Relaxed structures: SiSn

Biaxial strain was applied to SiSn in the (0001) plane. Positive strain is tensile. Indices refer to the conventional cell of the ordered crystal (P3m1). On the cubic axes of the simpler crystal in which Si and Sn aren't told apart, (0001) is of the type {111}. The atoms and the rest of the lattice relaxed, so that the only stress is the imposed one.

SiSn (P3m1), -1.5% biaxial strain in the (0001) plane, relaxed in PBE (VASP):
{"group": "P3m1", "cell": {"a": 4.194, "c": 10.751}, "sites": [["Si", "1a", 0, 0, 0.7562], ["Si", "1b", "1/3", "2/3", 0.8167], ["Si", "1c", "2/3", "1/3", 0.4242], ["Sn", "1a", 0, 0, 0.5106], ["Sn", "1b", "1/3", "2/3", 0.0602], ["Sn", "1c", "2/3", "1/3", 0.1821]]}

SiSn (P3m1), +1.5% biaxial strain in the (0001) plane, relaxed in PBE (VASP):
{"group": "P3m1", "cell": {"a": 4.322, "c": 10.572}, "sites": [["Si", "1a", 0, 0, 0.7578], ["Si", "1b", "1/3", "2/3", 0.8161], ["Si", "1c", "2/3", "1/3", 0.4254], ["Sn", "1a", 0, 0, 0.5079], ["Sn", "1b", "1/3", "2/3", 0.0641], ["Sn", "1c", "2/3", "1/3", 0.1787]]}

SiSn (P3m1), +3% biaxial strain in the (0001) plane, relaxed in PBE (VASP):
{"group": "P3m1", "cell": {"a": 4.386, "c": 10.497}, "sites": [["Si", "1a", 0, 0, 0.7585], ["Si", "1b", "1/3", "2/3", 0.8157], ["Si", "1c", "2/3", "1/3", 0.4261], ["Sn", "1a", 0, 0, 0.5067], ["Sn", "1b", "1/3", "2/3", 0.0657], ["Sn", "1c", "2/3", "1/3", 0.1772]]}

SiSn (P3m1), +3% biaxial strain in the (0001) plane, other dimensions held, relaxed in PBE (VASP):
{"group": "P3m1", "cell": {"a": 4.386, "c": 10.659}, "sites": [["Si", "1a", 0, 0, 0.7576], ["Si", "1b", "1/3", "2/3", 0.8168], ["Si", "1c", "2/3", "1/3", 0.4252], ["Sn", "1a", 0, 0, 0.5072], ["Sn", "1b", "1/3", "2/3", 0.0652], ["Sn", "1c", "2/3", "1/3", 0.178]]}
